Trigonal Ni5Cu3Sn4 from first principles

This crystal was modelled from Ni5Cu3In4 (P3m1; itself made from Ni2In by substitution) by replacing In by Sn.

How was it computed?
Structure relaxed by PBEsol in the program VASP. Also run on that structure: LAK (VASP). Relaxed separately: the machine-learned potential SevenNet-0.

Computing times, on virtual CPUs of a shared server
Method | k-points | One run
PBEsol (VASP) | 8×8×3 | 3 min on 2 CPUs
LAK (VASP) | 8×8×3 | 5.4 min on 6 CPUs
SevenNet-0 | n/a | under 1 s on 1 CPU
One run is the wall time to compute the 12-atom cell from scratch, at fixed geometry with those k-points, plus any analysis of its bands, orbitals and charges, which differs between methods.

A machine-learned potential finds that this structure, once disturbed, distorts and gains at least 17 meV per atom. The density of states is a broadened average over interpolated bands, and can be 20% or more from the value at the Fermi level itself. The properties listed below are for a state with no moment on Ni.

Where are the atoms?
The crystal is trigonal (P3m1). Its primitive cell in extended XYZ format, in Å:
12
Lattice="0 3.6857 2.128 0 -3.6857 2.128 10.6566 0 0" pbc="T T T"
Ni 2.712 -1.229 2.128
Ni 0.037 -1.229 2.128
Ni 1.497 1.229 2.128
Ni 5.362 -1.229 2.128
Ni 6.884 1.229 2.128
Cu 3.753 0 0
Cu 8.012 -1.229 2.128
Cu 9.035 0 0
Sn 1.192 0 0
Sn 4.139 1.229 2.128
Sn 6.444 0 0
Sn 9.545 1.229 2.128

What does the calculation predict?
Property | PBEsol | SevenNet-0 | LAK
Formation energy (eV/atom) | −0.096 | −0.055 | n/a
Volume per atom (Å³) | 13.93 | 15.23 | n/a
Density of states within 0.4 eV of E_F (states/eV per atom) | 0.40 | n/a | 0.36

It has no band gap in PBEsol, and the states at the Fermi level are mainly Ni d.

What is known of its stability?
At 0 K, SevenNet-0 finds a vibration that is very soft or unstable.